Relaxed structures: C8H20Cu2I2N4S4

Biaxial strain was applied to C8H20Cu2I2N4S4 in the (010) plane. Positive strain is tensile. The atoms and the rest of the lattice relaxed, so that the only stress is the imposed one.

C8H20Cu2I2N4S4 (P-1), -0.75% biaxial strain in the (010) plane, relaxed in HSE06+D3 (VASP):
{"group": "P-1", "cell": {"a": 7.372, "b": 8.117, "c": 9.305, "alpha": 115.65, "beta": 92.7, "gamma": 97.77}, "sites": [["C", "2i", 0.0445, 0.6981, 0.1915], ["C", "2i", 0.1713, 0.6217, 0.2671], ["C", "2i", 0.2828, 0.9514, 0.8722], ["C", "2i", 0.3717, 0.044, 0.7801], ["Cu", "2i", 0.4925, 0.5795, 0.6787], ["H", "2i", 0.0267, 0.8365, 0.2779], ["H", "2i", 0.0313, 0.6908, 0.462], ["H", "2i", 0.0909, 0.3915, 0.8458], ["H", "2i", 0.0974, 0.7036, 0.0861], ["H", "2i", 0.1635, 0.0104, 0.0771], ["H", "2i", 0.2184, 0.5827, 0.4653], ["H", "2i", 0.2283, 0.1981, 0.0389], ["H", "2i", 0.3363, 0.9591, 0.6514], ["H", "2i", 0.3364, 0.1811, 0.8147], ["H", "2i", 0.4788, 0.939, 0.1957], ["I", "2i", 0.2928, 0.2425, 0.449], ["N", "2i", 0.1425, 0.6391, 0.4104], ["N", "2i", 0.2117, 0.0586, 0.0004], ["S", "2i", 0.269, 0.725, 0.8219], ["S", "2i", 0.3413, 0.5207, 0.1688]]}

C8H20Cu2I2N4S4 (P-1), -0.75% biaxial strain in the (010) plane, relaxed in rVV10 (our DFT code):
{"group": "P-1", "cell": {"a": 7.376, "b": 8.061, "c": 9.15, "alpha": 115.07, "beta": 92.96, "gamma": 98.32}, "sites": [["C", "2i", 0.04, 0.6972, 0.187], ["C", "2i", 0.1712, 0.6247, 0.2663], ["C", "2i", 0.282, 0.9503, 0.8691], ["C", "2i", 0.3722, 0.0458, 0.7756], ["Cu", "2i", 0.4938, 0.5788, 0.6784], ["H", "2i", 0.0155, 0.8335, 0.2747], ["H", "2i", 0.0348, 0.6968, 0.468], ["H", "2i", 0.0937, 0.3998, 0.8555], ["H", "2i", 0.0941, 0.7085, 0.0816], ["H", "2i", 0.1613, 0.0082, 0.0788], ["H", "2i", 0.2263, 0.5917, 0.4732], ["H", "2i", 0.2272, 0.1988, 0.0385], ["H", "2i", 0.335, 0.9621, 0.6442], ["H", "2i", 0.3378, 0.1845, 0.8113], ["H", "2i", 0.4769, 0.9366, 0.2005], ["I", "2i", 0.285, 0.2295, 0.4444], ["N", "2i", 0.1465, 0.6449, 0.4147], ["N", "2i", 0.2085, 0.0569, 0.9989], ["S", "2i", 0.2685, 0.7195, 0.8194], ["S", "2i", 0.3432, 0.5231, 0.1657]]}

C8H20Cu2I2N4S4 (P-1), -0.75% biaxial strain in the (010) plane, relaxed in r2SCAN+D3(BJ) (our DFT code):
{"group": "P-1", "cell": {"a": 7.316, "b": 8.015, "c": 9.167, "alpha": 115.02, "beta": 93.42, "gamma": 97.93}, "sites": [["C", "2i", 0.0396, 0.6961, 0.1863], ["C", "2i", 0.1707, 0.6237, 0.2664], ["C", "2i", 0.2862, 0.9478, 0.8714], ["C", "2i", 0.3771, 0.0488, 0.7838], ["Cu", "2i", 0.4928, 0.5743, 0.6728], ["H", "2i", 0.0199, 0.835, 0.2714], ["H", "2i", 0.0355, 0.6996, 0.4659], ["H", "2i", 0.0906, 0.7003, 0.0787], ["H", "2i", 0.0959, 0.3969, 0.8508], ["H", "2i", 0.1632, 0.9961, 0.0755], ["H", "2i", 0.2265, 0.5943, 0.4729], ["H", "2i", 0.2316, 0.1922, 0.0447], ["H", "2i", 0.3398, 0.1866, 0.821], ["H", "2i", 0.3439, 0.9678, 0.653], ["H", "2i", 0.4721, 0.9312, 0.1886], ["I", "2i", 0.2918, 0.2367, 0.4479], ["N", "2i", 0.1469, 0.647, 0.4142], ["N", "2i", 0.2132, 0.0505, 0.0016], ["S", "2i", 0.2719, 0.7164, 0.8147], ["S", "2i", 0.3409, 0.5187, 0.1681]]}

C8H20Cu2I2N4S4 (P-1), +0.75% biaxial strain in the (010) plane, relaxed in HSE06+D3 (VASP):
{"group": "P-1", "cell": {"a": 7.484, "b": 8.017, "c": 9.301, "alpha": 65.63, "beta": 81.0, "gamma": 82.77}, "sites": [["C", "2i", 0.0408, 0.4987, 0.8049], ["C", "2i", 0.1691, 0.6474, 0.7277], ["C", "2i", 0.2834, 0.9221, 0.1252], ["C", "2i", 0.3713, 0.7376, 0.2118], ["Cu", "2i", 0.4944, 0.0973, 0.3266], ["H", "2i", 0.0115, 0.4476, 0.7196], ["H", "2i", 0.0285, 0.7695, 0.5361], ["H", "2i", 0.087, 0.446, 0.1515], ["H", "2i", 0.0964, 0.3872, 0.9052], ["H", "2i", 0.1645, 0.0685, 0.9243], ["H", "2i", 0.2166, 0.8795, 0.5306], ["H", "2i", 0.2261, 0.8429, 0.9563], ["H", "2i", 0.3313, 0.6347, 0.1772], ["H", "2i", 0.3426, 0.6953, 0.3396], ["H", "2i", 0.4819, 0.2567, 0.8165], ["I", "2i", 0.2956, 0.2079, 0.554], ["N", "2i", 0.1398, 0.7701, 0.5862], ["N", "2i", 0.211, 0.9435, 0.9979], ["S", "2i", 0.274, 0.0982, 0.1796], ["S", "2i", 0.3395, 0.6518, 0.8232]]}

C8H20Cu2I2N4S4 (P-1), +0.75% biaxial strain in the (010) plane, relaxed in r2SCAN+D3(BJ) (our DFT code):
{"group": "P-1", "cell": {"a": 7.427, "b": 7.96, "c": 9.246, "alpha": 64.98, "beta": 80.05, "gamma": 82.47}, "sites": [["C", "2i", 0.0378, 0.4951, 0.8085], ["C", "2i", 0.1684, 0.6454, 0.7287], ["C", "2i", 0.286, 0.9226, 0.1277], ["C", "2i", 0.3736, 0.7352, 0.2143], ["Cu", "2i", 0.4955, 0.0978, 0.3281], ["H", "2i", 0.009, 0.4447, 0.7225], ["H", "2i", 0.031, 0.7687, 0.5337], ["H", "2i", 0.0914, 0.4488, 0.1468], ["H", "2i", 0.0922, 0.3815, 0.9103], ["H", "2i", 0.1651, 0.074, 0.9256], ["H", "2i", 0.2219, 0.8794, 0.5264], ["H", "2i", 0.2273, 0.8459, 0.9574], ["H", "2i", 0.3322, 0.6327, 0.1795], ["H", "2i", 0.3447, 0.6906, 0.3441], ["H", "2i", 0.4779, 0.2595, 0.8162], ["I", "2i", 0.2925, 0.2101, 0.5553], ["N", "2i", 0.1427, 0.7691, 0.5838], ["N", "2i", 0.2111, 0.9466, 0], ["S", "2i", 0.2781, 0.1003, 0.1833], ["S", "2i", 0.3404, 0.6511, 0.8244]]}

C8H20Cu2I2N4S4 (P-1), +1.5% biaxial strain in the (010) plane, relaxed in HSE06+D3 (VASP):
{"group": "P-1", "cell": {"a": 7.54, "b": 7.982, "c": 9.3, "alpha": 66.31, "beta": 81.23, "gamma": 83.02}, "sites": [["C", "2i", 0.0396, 0.5008, 0.8027], ["C", "2i", 0.1675, 0.6489, 0.7253], ["C", "2i", 0.2839, 0.9226, 0.1241], ["C", "2i", 0.3704, 0.7382, 0.2092], ["Cu", "2i", 0.4956, 0.0962, 0.3284], ["H", "2i", 0.0089, 0.4483, 0.7181], ["H", "2i", 0.0263, 0.7696, 0.5358], ["H", "2i", 0.0861, 0.4425, 0.1532], ["H", "2i", 0.0949, 0.3901, 0.9022], ["H", "2i", 0.1646, 0.0687, 0.9253], ["H", "2i", 0.2145, 0.8793, 0.5295], ["H", "2i", 0.2249, 0.843, 0.9553], ["H", "2i", 0.3304, 0.6354, 0.1735], ["H", "2i", 0.3419, 0.696, 0.3366], ["H", "2i", 0.4839, 0.256, 0.8187], ["I", "2i", 0.2958, 0.2083, 0.5543], ["N", "2i", 0.1376, 0.7705, 0.5848], ["N", "2i", 0.2104, 0.9437, 0.9977], ["S", "2i", 0.2764, 0.0987, 0.1801], ["S", "2i", 0.339, 0.6533, 0.8189]]}

C8H20Cu2I2N4S4 (P-1), +1.5% biaxial strain in the (010) plane, relaxed in r2SCAN+D3(BJ) (our DFT code):
{"group": "P-1", "cell": {"a": 7.482, "b": 7.917, "c": 9.228, "alpha": 65.78, "beta": 80.25, "gamma": 82.72}, "sites": [["C", "2i", 0.0367, 0.4974, 0.8063], ["C", "2i", 0.1672, 0.6467, 0.7262], ["C", "2i", 0.2866, 0.9231, 0.1269], ["C", "2i", 0.3734, 0.7357, 0.2111], ["Cu", "2i", 0.4968, 0.0966, 0.3307], ["H", "2i", 0.0066, 0.4453, 0.721], ["H", "2i", 0.0289, 0.7684, 0.5332], ["H", "2i", 0.0905, 0.4451, 0.1487], ["H", "2i", 0.0911, 0.3848, 0.9073], ["H", "2i", 0.1655, 0.0745, 0.9268], ["H", "2i", 0.2198, 0.8789, 0.5251], ["H", "2i", 0.2264, 0.8465, 0.9556], ["H", "2i", 0.3321, 0.6335, 0.1746], ["H", "2i", 0.3449, 0.691, 0.3405], ["H", "2i", 0.4793, 0.259, 0.819], ["I", "2i", 0.2936, 0.2112, 0.5566], ["N", "2i", 0.1407, 0.7692, 0.5824], ["N", "2i", 0.2109, 0.947, 0.9995], ["S", "2i", 0.2806, 0.1008, 0.1843], ["S", "2i", 0.3397, 0.6529, 0.8204]]}

C8H20Cu2I2N4S4 (P-1), +1.5% biaxial strain in the (010) plane, other dimensions held, relaxed in HSE06+D3 (VASP):
{"group": "P-1", "cell": {"a": 7.539, "b": 8.093, "c": 9.376, "alpha": 65.54, "beta": 80.73, "gamma": 82.47}, "sites": [["C", "2i", 0.0438, 0.5018, 0.8044], ["C", "2i", 0.1697, 0.6505, 0.7278], ["C", "2i", 0.286, 0.9226, 0.1265], ["C", "2i", 0.3722, 0.7391, 0.2136], ["Cu", "2i", 0.4961, 0.0961, 0.3258], ["H", "2i", 0.0166, 0.451, 0.7194], ["H", "2i", 0.0295, 0.7713, 0.5382], ["H", "2i", 0.0841, 0.4441, 0.1523], ["H", "2i", 0.0991, 0.3913, 0.904], ["H", "2i", 0.1666, 0.0674, 0.9276], ["H", "2i", 0.2151, 0.8815, 0.5327], ["H", "2i", 0.2274, 0.8431, 0.9603], ["H", "2i", 0.3323, 0.6369, 0.18], ["H", "2i", 0.3429, 0.6981, 0.3405], ["H", "2i", 0.4818, 0.2561, 0.8145], ["I", "2i", 0.2948, 0.2067, 0.5522], ["N", "2i", 0.1397, 0.7725, 0.5875], ["N", "2i", 0.2128, 0.9433, 0.0009], ["S", "2i", 0.2781, 0.0978, 0.1791], ["S", "2i", 0.3391, 0.6549, 0.8219]]}

C8H20Cu2I2N4S4 (P-1), +1.5% biaxial strain in the (010) plane, other dimensions held, relaxed in r2SCAN+D3(BJ) (our DFT code):
{"group": "P-1", "cell": {"a": 7.482, "b": 8.015, "c": 9.315, "alpha": 64.99, "beta": 79.78, "gamma": 82.16}, "sites": [["C", "2i", 0.0402, 0.498, 0.8081], ["C", "2i", 0.169, 0.6478, 0.7289], ["C", "2i", 0.2885, 0.923, 0.1292], ["C", "2i", 0.375, 0.7363, 0.2158], ["Cu", "2i", 0.4974, 0.0974, 0.327], ["H", "2i", 0.0129, 0.4475, 0.7227], ["H", "2i", 0.0323, 0.7697, 0.5356], ["H", "2i", 0.089, 0.4468, 0.1476], ["H", "2i", 0.0946, 0.3854, 0.9091], ["H", "2i", 0.168, 0.0732, 0.9288], ["H", "2i", 0.2206, 0.8807, 0.5284], ["H", "2i", 0.2289, 0.846, 0.9613], ["H", "2i", 0.3337, 0.6343, 0.1819], ["H", "2i", 0.3454, 0.6932, 0.3445], ["H", "2i", 0.4774, 0.2596, 0.8141], ["I", "2i", 0.2925, 0.2088, 0.5544], ["N", "2i", 0.1428, 0.7708, 0.5851], ["N", "2i", 0.2134, 0.9465, 0.0029], ["S", "2i", 0.2824, 0.1006, 0.1827], ["S", "2i", 0.3393, 0.6539, 0.8237]]}
